Relaxed structures: GaB6As

One point defect at a time was put into GaB6As: B vacancy (site 11 of 12); As-on-Ga antisite (site 1 of 2); As interstitial. The perfect cell has 32 atoms. Its lattice was held, and the atoms relaxed.

A neutral B vacancy (site 11 of 12) in GaB6As (C2), 32-atom cell, relaxed in r2SCAN:
31
Lattice="-6.2704 0 -0.0018 -3.0915 6.459 -4.2522 -3.0915 -6.459 -4.2522" pbc="T T T"
Ga -10.939 -0.072 -8.221
As -7.73 -1.191 -6.457
Ga -8.555 2.147 -6.495
B -9.434 -2.418 -6.407
B -6.003 -2.357 -6.389
B -6.074 2.321 -6.413
B -4.566 -1.844 -5.521
B -4.594 1.761 -5.528
B -4.626 -4.656 -5.396
B -4.609 4.577 -5.408
B -5.59 -3.208 -4.901
B -3.648 -3.247 -4.9
B -5.596 3.129 -4.892
B -3.647 3.154 -4.889
As -4.276 -0.078 -4.474
As -8.098 -0.11 -4.108
B -8.755 -3.238 -3.617
B -6.824 -3.203 -3.647
B -6.798 3.136 -3.615
B -8.755 3.173 -3.603
B -7.791 -4.651 -3.107
B -7.757 4.563 -3.076
B -7.803 -1.835 -3.007
B -7.803 1.774 -3.009
B -2.928 -2.379 -2.092
B -6.395 -2.323 -2.116
As -4.66 -1.204 -2.061
B -6.417 2.262 -2.103
B -2.903 2.313 -2.095
Ga -4.653 1.377 -1.955
Ga -1.506 -0.042 -0.178

A neutral B vacancy (site 11 of 12) in GaB6As (C2), 32-atom cell, relaxed in PBE:
31
Lattice="-6.2893 0 0.0002 -3.0995 6.5024 -4.2712 -3.0995 -6.5024 -4.2712" pbc="T T T"
Ga -10.937 -0.066 -8.227
As -7.75 -1.2 -6.49
Ga -8.549 2.146 -6.524
B -9.462 -2.437 -6.433
B -6.019 -2.377 -6.42
B -6.073 2.34 -6.442
B -4.606 1.782 -5.557
B -4.58 -1.861 -5.548
B -4.64 -4.673 -5.425
B -4.624 4.593 -5.435
B -3.659 -3.265 -4.921
B -5.608 -3.226 -4.922
B -5.612 3.147 -4.913
B -3.661 3.172 -4.909
As -4.297 -0.071 -4.503
As -8.119 -0.107 -4.114
B -6.847 -3.221 -3.661
B -8.781 -3.256 -3.632
B -8.78 3.192 -3.618
B -6.82 3.155 -3.63
B -7.814 -4.666 -3.113
B -7.78 4.583 -3.084
B -7.828 -1.854 -3.014
B -7.828 1.791 -3.018
B -6.418 -2.353 -2.12
B -2.938 -2.402 -2.1
As -4.678 -1.223 -2.06
B -6.441 2.286 -2.109
B -2.909 2.338 -2.105
Ga -4.668 1.385 -1.975
Ga -1.538 -0.039 -0.207

A neutral As-on-Ga antisite (site 1 of 2) in GaB6As (C2), 32-atom cell, relaxed in r2SCAN:
32
Lattice="-6.2704 0 -0.0018 -3.0915 6.459 -4.2522 -3.0915 -6.459 -4.2522" pbc="T T T"
Ga -10.532 -0.057 -8.26
As -7.737 -1.178 -6.667
B -9.456 -2.391 -6.45
B -6.016 -2.275 -6.429
B -6.024 2.248 -6.416
B -9.476 2.335 -6.4
Ga -7.747 1.215 -6.139
B -4.566 -1.788 -5.521
B -4.606 1.836 -5.503
B -4.677 -4.58 -5.4
B -3.661 -3.213 -4.905
B -5.616 -3.124 -4.879
B -5.649 3.16 -4.914
B -3.68 3.23 -4.903
As -4.233 -0.047 -4.43
As -8.093 0.07 -3.914
B -8.777 -3.249 -3.639
B -6.824 -3.18 -3.625
B -6.857 3.142 -3.624
B -8.778 3.214 -3.609
B -7.778 -4.629 -3.118
B -7.768 4.604 -3.091
B -7.863 -1.819 -3.037
B -7.9 1.799 -2.913
B -3.001 -2.43 -2.156
B -6.435 -2.327 -2.135
As -4.714 -1.203 -2.111
B -6.47 2.288 -2.106
B -2.976 2.422 -2.06
Ga -4.708 1.433 -1.893
B -1.608 -1.848 -1.277
As -1.935 -0.117 -0.322

A neutral As-on-Ga antisite (site 1 of 2) in GaB6As (C2), 32-atom cell, relaxed in PBE:
32
Lattice="-6.2893 0 0.0002 -3.0995 6.5024 -4.2712 -3.0995 -6.5024 -4.2712" pbc="T T T"
Ga -10.581 -0.053 -8.268
As -7.76 -1.192 -6.684
B -9.484 -2.414 -6.477
B -6.031 -2.302 -6.456
B -6.034 2.278 -6.445
B -9.511 2.362 -6.426
Ga -7.769 1.24 -6.184
B -4.579 -1.809 -5.549
B -4.618 1.853 -5.53
B -4.688 -4.609 -5.428
B -3.671 -3.235 -4.927
B -5.63 -3.149 -4.901
B -5.662 3.183 -4.934
B -3.692 3.251 -4.924
As -4.245 -0.046 -4.463
As -8.099 0.066 -3.932
B -8.801 -3.267 -3.652
B -6.845 -3.2 -3.639
B -8.804 3.231 -3.623
B -6.876 3.161 -3.639
B -7.802 -4.648 -3.123
B -7.792 4.621 -3.1
B -7.885 -1.837 -3.044
B -7.919 1.814 -2.926
B -3.006 -2.445 -2.163
B -6.455 -2.347 -2.141
As -4.726 -1.217 -2.112
B -6.491 2.31 -2.113
B -2.977 2.438 -2.07
Ga -4.719 1.439 -1.918
B -1.61 -1.866 -1.28
As -1.951 -0.113 -0.332

A neutral As interstitial in GaB6As (C2), 32-atom cell, relaxed in r2SCAN:
33
Lattice="-6.2704 0 -0.0018 -3.0915 6.459 -4.2522 -3.0915 -6.459 -4.2522" pbc="T T T"
Ga -9.987 -0.052 -8.425
Ga -5.891 0.102 -7.531
B -9.364 -2.404 -6.502
B -5.786 2.251 -6.538
B -9.272 2.419 -6.497
B -5.908 -2.366 -6.408
As -7.645 -1.355 -6.324
Ga -7.63 1.267 -6.157
B -4.37 1.829 -5.65
B -4.452 -1.835 -5.532
B -9.791 -3.276 -4.997
B -5.429 -3.226 -4.95
B -5.464 3.162 -5.012
B -9.815 3.252 -4.986
As -4.189 0.08 -4.617
As -8.022 0.061 -4.03
B -8.582 -3.24 -3.757
B -6.619 -3.156 -3.72
B -6.718 3.188 -3.739
B -8.664 3.256 -3.692
B -7.527 -4.591 -3.227
B -7.682 -1.805 -3.142
B -7.756 1.862 -3.1
B -7.702 4.658 -3.089
Ga -4.583 1.229 -2.423
B -2.832 -2.41 -2.254
B -6.305 2.283 -2.265
B -6.23 -2.291 -2.2
B -2.864 2.359 -2.199
As -4.499 -1.25 -1.964
B -1.429 -1.849 -1.37
B -1.443 1.842 -1.361
As -1.498 0.002 -0.544

A neutral As interstitial in GaB6As (C2), 32-atom cell, relaxed in PBE:
33
Lattice="-6.2893 0 0.0002 -3.0995 6.5024 -4.2712 -3.0995 -6.5024 -4.2712" pbc="T T T"
Ga -9.999 -0.038 -8.451
Ga -5.901 0.085 -7.539
B -5.804 2.282 -6.57
B -9.392 -2.428 -6.538
B -9.312 2.444 -6.523
B -5.919 -2.392 -6.444
As -7.668 -1.369 -6.332
Ga -7.656 1.299 -6.19
B -4.391 1.848 -5.675
B -4.462 -1.858 -5.57
B -9.819 -3.295 -5.023
B -5.443 -3.248 -4.976
B -5.481 3.184 -5.037
B -9.846 3.272 -5.007
As -4.222 0.069 -4.641
As -8.044 0.053 -4.042
B -8.607 -3.258 -3.773
B -6.737 3.206 -3.759
B -6.639 -3.176 -3.736
B -8.689 3.272 -3.711
B -7.552 -4.612 -3.236
B -7.706 -1.822 -3.149
B -7.775 1.873 -3.114
B -7.718 4.671 -3.113
Ga -4.593 1.256 -2.407
B -2.838 -2.428 -2.263
B -6.326 2.306 -2.276
B -6.255 -2.311 -2.209
B -2.861 2.377 -2.21
As -4.514 -1.259 -1.983
B -1.434 -1.867 -1.374
B -1.441 1.858 -1.369
As -1.485 0.004 -0.552
